Relaxed structures: HfTiSe2Te2

Sheets with different numbers of (100) layers were taken from layered HfTiSe2Te2, stacked as in the bulk. Indices refer to the conventional cell of the ordered crystal (Cm). Each sheet stands free in vacuum, and its atoms and in-plane lattice relaxed.

A sheet of HfTiSe2Te2 (Cm), 1 layer, relaxed in r2SCAN+D3(BJ):
6
Lattice="3.7652 0 0 0 6.5343 0 0 0 16.5776" pbc="T T F"
Te 0 4.313 6.527
Se 1.883 1.123 6.75
Hf 0 0.075 8.257
Ti 1.883 3.201 8.29
Se 0 2.254 9.742
Te 1.883 5.37 10.058

A sheet of HfTiSe2Te2 (Cm), 1 layer, relaxed in rVV10:
6
Lattice="3.7922 0 0 0 6.5913 0 0 0 16.5776" pbc="T T F"
Te 0 4.349 6.497
Se 1.896 1.135 6.712
Hf 0 0.077 8.251
Ti 1.896 3.228 8.297
Se 0 2.273 9.775
Te 1.896 5.417 10.091

A sheet of HfTiSe2Te2 (Cm), 2 layers, relaxed in r2SCAN+D3(BJ):
12
Lattice="3.7622 0 0 0 6.5284 0 0 0 23.0696" pbc="T T F"
Te 0 4.292 6.521
Se 1.881 1.11 6.739
Hf 0 0.061 8.246
Ti 1.881 3.179 8.286
Se 0 2.235 9.743
Te 1.881 5.349 10.037
Te 1.881 1.255 13.027
Se 0 4.574 13.255
Ti 0 0.125 14.768
Hf 1.881 3.537 14.775
Se 1.881 5.722 16.238
Te 0 2.291 16.564

A sheet of HfTiSe2Te2 (Cm), 2 layers, relaxed in rVV10:
12
Lattice="3.7952 0 0 0 6.5942 0 0 0 23.0696" pbc="T T F"
Te 0 4.349 6.489
Se 1.898 1.142 6.698
Hf 0 0.08 8.233
Ti 1.898 3.226 8.292
Se 0 2.272 9.775
Te 1.898 5.421 10.062
Te 1.898 1.254 13
Se 0 4.602 13.224
Ti 0 0.104 14.771
Hf 1.898 3.559 14.781
Se 1.898 5.767 16.273
Te 0 2.295 16.601

A sheet of HfTiSe2Te2 (Cm), 3 layers, relaxed in r2SCAN+D3(BJ):
18
Lattice="3.7615 0 0 0 6.5267 0 0 0 29.5615" pbc="T T F"
Te 0 4.296 6.524
Se 1.881 1.116 6.741
Hf 0 0.067 8.248
Ti 1.881 3.185 8.29
Se 0 2.24 9.747
Te 1.881 5.353 10.039
Te 1.881 1.237 13.022
Se 0 4.56 13.244
Ti 0 0.106 14.765
Hf 1.881 3.524 14.763
Se 1.881 5.703 16.239
Te 0 2.274 16.539
Te 0 4.694 19.516
Se 1.881 1.484 19.745
Hf 0 0.449 21.265
Ti 1.881 3.564 21.257
Se 0 2.633 22.728
Te 1.881 5.729 23.054

A sheet of HfTiSe2Te2 (Cm), 3 layers, relaxed in rVV10:
18
Lattice="3.7961 0 0 0 6.5957 0 0 0 29.5615" pbc="T T F"
Te 0 4.367 6.477
Se 1.898 1.159 6.685
Hf 0 0.098 8.22
Ti 1.898 3.244 8.281
Se 0 2.289 9.764
Te 1.898 5.439 10.048
Te 1.898 1.253 12.991
Se 0 4.609 13.207
Ti 0 0.102 14.766
Hf 1.898 3.565 14.762
Se 1.898 5.765 16.274
Te 0 2.297 16.571
Te 0 4.719 19.504
Se 1.898 1.471 19.73
Hf 0 0.427 21.288
Ti 1.898 3.567 21.274
Se 0 2.636 22.778
Te 1.898 5.759 23.106
